Relaxed structures: Ca2RuAg3O6

In Ca2RuAg3O6, one Ag atom in 9 (3-fold site) was replaced by Zn, Cd or Hg. All runs used one cell of 36 atoms, in which the atoms and the lattice relaxed.

Ca2RuAg3O6 (C2/m), spin-polarized, not the ground state, relaxed in r2SCAN:
{"group": "C2/m", "cell": {"a": 5.741, "b": 9.998, "c": 6.537, "beta": 107.54}, "sites": [["Ag", "2a", 0, 0, 0], ["Ag", "4g", 0, 0.3536, 0], ["Ca", "4h", 0, 0.1668, 0.5], ["O", "4i", 0.1536, 0, 0.3288], ["O", "8j", 0.0844, 0.3562, 0.3295], ["Ru", "2d", 0, 0.5, 0.5]]}

Zn substituting for Ag (3-fold site) in Ca2RuAg3O6 (C2/m), 1 in 9, spin-polarized, not the ground state, relaxed in r2SCAN:
36
Lattice="-0.9392 -5.0111 -6.1819 -0.9392 5.0111 -6.1819 7.6748 0 -6.152" pbc="T T T"
O 6.046 0.007 -16.514
Ru 1.955 0.005 -15.399
Ca 4.83 1.669 -15.43
O 3.614 0.007 -14.345
Zn 0.993 -1.17 -12.354
Ag 0.993 1.553 -12.354
Ag 3.866 0.059 -12.318
Ag 6.696 1.392 -12.348
O 0.888 -1.422 -10.547
O 3.718 -3.605 -10.295
O 6.595 -1.451 -10.307
O 4.098 0.023 -10.285
O 6.575 1.443 -10.312
O 0.879 1.476 -10.314
O 3.687 3.536 -10.242
Ca 2.908 -1.677 -9.292
Ru 0.03 0.005 -9.308
Ru 5.769 -0.004 -9.248
Ca 2.89 1.672 -9.159
Ca 0.017 3.334 -9.234
Ca 5.769 3.338 -9.248
O -0.762 -1.475 -8.284
O 2.045 -3.535 -8.212
O 4.944 -1.451 -8.189
O 1.673 -0.057 -8.23
O -0.793 1.406 -8.23
O 4.964 1.443 -8.183
O 2.037 3.589 -7.979
Ag -0.941 -4.952 -6.208
Ag -0.896 -1.51 -6.216
Ag 1.932 -0.156 -6.172
Ag 4.761 -1.51 -6.128
Ag 4.843 1.392 -6.148
O 2.191 -0.057 -4.114
Ca 0.974 1.672 -3.184
O -0.234 0.023 -2.059

Zn substituting for Ag (3-fold site) in Ca2RuAg3O6 (C2/m), 1 in 9, spin-polarized, not the ground state, relaxed in PBEsol:
36
Lattice="-0.9285 -4.9789 -6.1388 -0.9285 4.9789 -6.1388 7.6223 0 -6.1145" pbc="T T T"
O 6.012 0.004 -16.41
Ru 1.948 -0.001 -15.298
Ca 4.805 1.655 -15.327
O 3.597 0.004 -14.243
Zn 0.993 -1.118 -12.269
Ag 6.638 1.374 -12.267
Ag 0.993 1.565 -12.269
Ag 3.839 0.072 -12.236
O 0.883 -1.408 -10.462
O 6.532 1.437 -10.252
O 3.698 -3.581 -10.237
O 6.555 -1.45 -10.244
O 4.066 0.026 -10.223
O 0.878 1.465 -10.247
O 3.667 3.509 -10.186
Ca 2.895 -1.668 -9.234
Ru 0.039 -0.001 -9.241
Ru 5.733 -0.006 -9.188
Ca 0.02 3.311 -9.167
Ca 5.733 3.316 -9.188
Ca 2.876 1.66 -9.094
O 2.037 -3.514 -8.153
O -0.752 -1.469 -8.214
O 1.672 -0.059 -8.163
O -0.783 1.398 -8.163
O 4.911 -1.45 -8.132
O 4.934 1.437 -8.124
O 2.032 3.571 -7.938
Ag -0.924 -4.907 -6.165
Ag -0.877 -1.506 -6.167
Ag 4.721 -1.506 -6.094
Ag 1.922 -0.187 -6.131
Ag 4.828 1.374 -6.109
O 2.171 -0.059 -4.098
Ca 0.968 1.66 -3.167
O -0.223 0.026 -2.039

Cd substituting for Ag (3-fold site) in Ca2RuAg3O6 (C2/m), 1 in 9, spin-polarized, not the ground state, relaxed in r2SCAN:
36
Lattice="-0.9127 -5.0006 -6.2364 -0.9127 5.0006 -6.2364 7.6998 0 -6.2435" pbc="T T T"
O 6.117 -0.006 -16.679
Ca 4.895 1.658 -15.597
O 3.674 -0.006 -14.515
Cd 1.045 -1.315 -12.475
Ag 3.935 0.003 -12.474
Ag 6.778 1.437 -12.479
Ag 1.045 1.534 -12.475
O 3.755 -3.556 -10.426
O 0.91 -1.459 -10.442
O 6.619 -1.452 -10.432
O 4.148 -0.016 -10.425
O 0.897 1.441 -10.434
O 6.629 1.431 -10.424
O 3.757 3.559 -10.417
Ru 2.939 -4.99 -9.365
Ru 5.808 -0.012 -9.361
Ca 2.944 1.66 -9.373
Ca 5.808 3.327 -9.36
Ca 2.949 -1.674 -9.318
Ru 0.064 0.01 -9.349
O 2.107 -3.559 -8.28
O 4.997 -1.452 -8.289
O -0.753 -1.441 -8.297
O 1.723 0.004 -8.29
O -0.752 1.444 -8.288
O 4.987 1.431 -8.297
O 2.094 3.541 -8.271
Ag -0.913 -1.466 -6.244
Ag 4.829 -1.466 -6.234
Ag 1.958 -0.023 -6.239
Ag 7.681 0.003 -6.247
Ag 4.838 1.437 -6.242
O 2.193 0.004 -4.187
Ca 0.967 -1.674 -3.16
Ca 0.973 1.66 -3.105
O -0.232 -0.016 -2.053

Cd substituting for Ag (3-fold site) in Ca2RuAg3O6 (C2/m), 1 in 9, spin-polarized, not the ground state, relaxed in PBEsol:
36
Lattice="-0.905 -4.9687 -6.1929 -0.905 4.9687 -6.1929 7.6438 0 -6.2012" pbc="T T T"
O 6.072 -0.007 -16.569
Ca 4.861 1.647 -15.489
O 3.651 -0.007 -14.41
Cd 1.04 -1.31 -12.389
Ag 3.907 0.001 -12.389
Ag 6.726 1.428 -12.391
Ag 1.04 1.52 -12.389
O 3.73 -3.529 -10.363
O 0.902 -1.45 -10.359
O 6.572 -1.449 -10.367
O 4.114 -0.017 -10.361
O 0.889 1.432 -10.367
O 6.584 1.427 -10.359
O 3.733 3.537 -10.356
Ru 2.92 -4.959 -9.303
Ca 0.059 -3.32 -9.27
Ru 0.065 0.01 -9.281
Ru 5.766 -0.012 -9.296
Ca 2.925 1.648 -9.315
Ca 5.766 3.305 -9.296
Ca 2.929 -1.662 -9.25
O 2.095 -3.537 -8.217
O -0.749 -1.431 -8.228
O 4.96 -1.449 -8.226
O 1.715 0.008 -8.224
O -0.746 1.44 -8.221
O 4.949 1.427 -8.234
O 2.083 3.518 -8.225
Ag -0.905 -1.453 -6.197
Ag 4.795 -1.453 -6.195
Ag 1.945 -0.026 -6.196
Ag 7.625 0.001 -6.204
Ag 4.807 1.428 -6.201
O 2.174 0.008 -4.167
Ca 0.96 -1.662 -3.141
O -0.224 -0.017 -2.031

Hg substituting for Ag (3-fold site) in Ca2RuAg3O6 (C2/m), 1 in 9, spin-polarized, not the ground state, relaxed in r2SCAN:
36
Lattice="-0.9143 -5.0065 -6.2341 -0.9143 5.0065 -6.2341 7.7083 0 -6.2404" pbc="T T T"
O 6.118 0.002 -16.667
Ca 4.9 1.665 -15.591
O 3.681 0.002 -14.514
Ag 6.761 -4.986 -12.475
Hg 1.046 -1.395 -12.47
Ag 3.953 0.021 -12.472
Ag 6.779 1.431 -12.472
Ag 1.046 1.542 -12.47
O 3.758 -3.56 -10.422
O 0.91 -1.463 -10.446
O 6.625 -1.451 -10.429
O 4.156 -0.016 -10.42
O 6.636 1.434 -10.417
O 0.896 1.453 -10.424
O 3.756 3.566 -10.404
Ru 2.947 -4.983 -9.357
Ru 5.814 -0.01 -9.356
Ca 2.949 1.656 -9.377
Ca 5.814 3.334 -9.356
Ca 2.958 -1.673 -9.312
Ru 0.058 0.023 -9.349
O 2.11 -3.554 -8.282
O 5.003 -1.451 -8.284
O -0.751 -1.441 -8.302
O 1.722 0.002 -8.294
O -0.753 1.447 -8.284
O 4.992 1.434 -8.296
O 2.096 3.543 -8.26
Ag -0.912 -1.471 -6.247
Ag 4.831 -1.471 -6.226
Ag 1.96 -0.033 -6.236
Ag 4.849 1.431 -6.241
O 2.198 0.002 -4.179
Ca 0.962 -1.673 -3.161
Ca 0.97 1.656 -3.095
O -0.236 -0.016 -2.052

Hg substituting for Ag (3-fold site) in Ca2RuAg3O6 (C2/m), 1 in 9, spin-polarized, not the ground state, relaxed in PBEsol:
36
Lattice="-0.9061 -4.9746 -6.1905 -0.9061 4.9746 -6.1905 7.6511 0 -6.1986" pbc="T T T"
O 6.074 0.001 -16.557
Ca 4.866 1.654 -15.483
O 3.658 0.001 -14.409
Hg 1.04 -1.384 -12.384
Ag 3.923 0.015 -12.387
Ag 6.728 1.423 -12.385
Ag 1.04 1.523 -12.384
O 3.732 -3.532 -10.359
O 0.902 -1.454 -10.361
O 6.578 -1.448 -10.364
O 4.12 -0.019 -10.357
O 0.889 1.442 -10.358
O 6.591 1.429 -10.351
O 3.733 3.544 -10.345
Ru 2.927 -4.953 -9.297
Ru 0.059 0.022 -9.28
Ru 5.772 -0.011 -9.293
Ca 2.931 1.644 -9.32
Ca 5.772 3.311 -9.293
Ca 2.938 -1.661 -9.242
O 2.097 -3.533 -8.219
O -0.746 -1.431 -8.232
O 4.966 -1.448 -8.221
O 1.714 0.007 -8.227
O -0.746 1.443 -8.218
O 4.953 1.429 -8.234
O 2.085 3.52 -8.216
Ag -0.905 -1.457 -6.199
Ag 4.798 -1.457 -6.187
Ag 1.946 -0.029 -6.193
Ag 7.621 0.015 -6.198
Ag 4.816 1.423 -6.2
O 2.179 0.007 -4.159
Ca 0.955 -1.661 -3.145
Ca 0.962 1.644 -3.066
O -0.227 -0.019 -2.03
